VPtS2Te2 (P2/m)

This crystal was built from NbPtS2Te2 (P2/m; itself made from PtS2 by substitution) by replacing Nb by V.

Method
rev-vdW-DF2: plane-wave DFT (VASP), gave the structure

Computing times, on virtual CPUs of a shared Intel Xeon server
Method | k-points | One run
rev-vdW-DF2 (VASP) | 6×12×7 | 3.1 min on 6 CPUs
One run is the wall time to compute the 6-atom cell from scratch, at fixed geometry with those k-points, plus any analysis of its bands, orbitals and charges, which differs between methods.

The cell's proportions changed by 38% as it relaxed. A machine-learned potential finds that this structure, once disturbed, distorts and gains at least 47 meV per atom. The formation energy's elemental references include the S8 molecule. The density of states is a broadened average over interpolated bands, and can be 20% or more from the value at the Fermi level itself. Bulk VPtS2Te2 was computed with parallel spins. At its relaxed geometry under rev-vdW-DF2, one antiparallel start ends about 30 meV per magnetic atom higher, and no other order was tried.

Structure
data_VPtS2Te2
_symmetry_space_group_name_H-M 'P2/m'
_symmetry_Int_Tables_number 10
_cell_length_a 6.031
_cell_length_b 3.377
_cell_length_c 6.595
_cell_angle_alpha 90
_cell_angle_beta 94.75
_cell_angle_gamma 90
loop_
_atom_site_label
_atom_site_fract_x
_atom_site_fract_y
_atom_site_fract_z
S1 0.1946 0 0.6952
V1 0 0.5 0.5
Te1 0.2981 0.5 0.2035
Pt1 0 0 0

Properties
Property | rev-vdW-DF2
Formation energy (eV/atom) | −0.466
Spin moment per atom (μB) | 0.25
Volume per atom (Å³) | 22.31
Density of states at E_F (states/eV per atom) | 0.47

It has no band gap in rev-vdW-DF2.